Relaxed structures: HgMgSe2

In HgMgSe2, every Mg atom was replaced by Cd or Pb. Each began in the structure of HgMgSe2, and the atoms and the lattice relaxed within its symmetry.

HgMgSe2 (P3m1), relaxed in WC (Quantum ESPRESSO):
{"group": "P3m1", "cell": {"a": 4.295, "c": 6.917}, "sites": [["Hg", "1c", "2/3", "1/3", 0.4973], ["Mg", "1a", 0, 0, 0.0073], ["Se", "1a", 0, 0, 0.6327], ["Se", "1c", "2/3", "1/3", 0.1127]]}

HgMgSe2 (P3m1), relaxed in PBE (SIESTA):
{"group": "P3m1", "cell": {"a": 4.39, "c": 7.077}, "sites": [["Hg", "1c", "2/3", "1/3", 0.4971], ["Mg", "1a", 0, 0, 0.0067], ["Se", "1a", 0, 0, 0.6343], ["Se", "1c", "2/3", "1/3", 0.1118]]}

HgCdSe2 (P3m1), relaxed in WC (Quantum ESPRESSO):
{"group": "P3m1", "cell": {"a": 4.332, "c": 7.063}, "sites": [["Cd", "1a", 0, 0, 0.0017], ["Hg", "1c", "2/3", "1/3", 0.4996], ["Se", "1a", 0, 0, 0.6264], ["Se", "1c", "2/3", "1/3", 0.1222]]}

HgCdSe2 (P3m1), relaxed in PBE (SIESTA):
{"group": "P3m1", "cell": {"a": 4.444, "c": 7.242}, "sites": [["Cd", "1a", 0, 0, 0.0014], ["Hg", "1c", "2/3", "1/3", 0.5], ["Se", "1a", 0, 0, 0.6265], ["Se", "1c", "2/3", "1/3", 0.1222]]}

HgPbSe2 (P3m1), unstable to distortion according to a learned potential, relaxed in WC (Quantum ESPRESSO):
{"group": "P3m1", "cell": {"a": 4.348, "c": 8.147}, "sites": [["Hg", "1c", "2/3", "1/3", 0.4983], ["Pb", "1a", 0, 0, 0.9916], ["Se", "1a", 0, 0, 0.5985], ["Se", "1c", "2/3", "1/3", 0.1617]]}

HgPbSe2 (P3m1), unstable to distortion according to a learned potential, relaxed in PBE (SIESTA):
{"group": "P3m1", "cell": {"a": 4.494, "c": 8.273}, "sites": [["Hg", "1c", "2/3", "1/3", 0.4986], ["Pb", "1a", 0, 0, 0.9924], ["Se", "1a", 0, 0, 0.6004], ["Se", "1c", "2/3", "1/3", 0.1586]]}

HgCdSe2 (P3m1), held on the lattice of HgMgSe2, relaxed in PBEsol (VASP):
{"group": "P3m1", "cell": {"a": 4.291, "c": 6.919}, "sites": [["Cd", "1a", 0, 0, 0.0032], ["Hg", "1c", "2/3", "1/3", 0.5008], ["Se", "1a", 0, 0, 0.6253], ["Se", "1c", "2/3", "1/3", 0.1207]]}

HgCdSe2 (P3m1), held on the lattice of HgMgSe2, relaxed in WC (Quantum ESPRESSO):
{"group": "P3m1", "cell": {"a": 4.295, "c": 6.917}, "sites": [["Cd", "1a", 0, 0, 0.0033], ["Hg", "1c", "2/3", "1/3", 0.501], ["Se", "1a", 0, 0, 0.6252], ["Se", "1c", "2/3", "1/3", 0.1205]]}

HgCdSe2 (P3m1), held on the lattice of HgMgSe2, relaxed in r2SCAN (VASP):
{"group": "P3m1", "cell": {"a": 4.301, "c": 6.972}, "sites": [["Cd", "1a", 0, 0, 0.0029], ["Hg", "1c", "2/3", "1/3", 0.4998], ["Se", "1a", 0, 0, 0.6262], ["Se", "1c", "2/3", "1/3", 0.1211]]}

HgCdSe2 (P3m1), held on the lattice of HgMgSe2, relaxed in PBE (SIESTA):
{"group": "P3m1", "cell": {"a": 4.39, "c": 7.076}, "sites": [["Cd", "1a", 0, 0, 0.0029], ["Hg", "1c", "2/3", "1/3", 0.501], ["Se", "1a", 0, 0, 0.6256], ["Se", "1c", "2/3", "1/3", 0.1205]]}
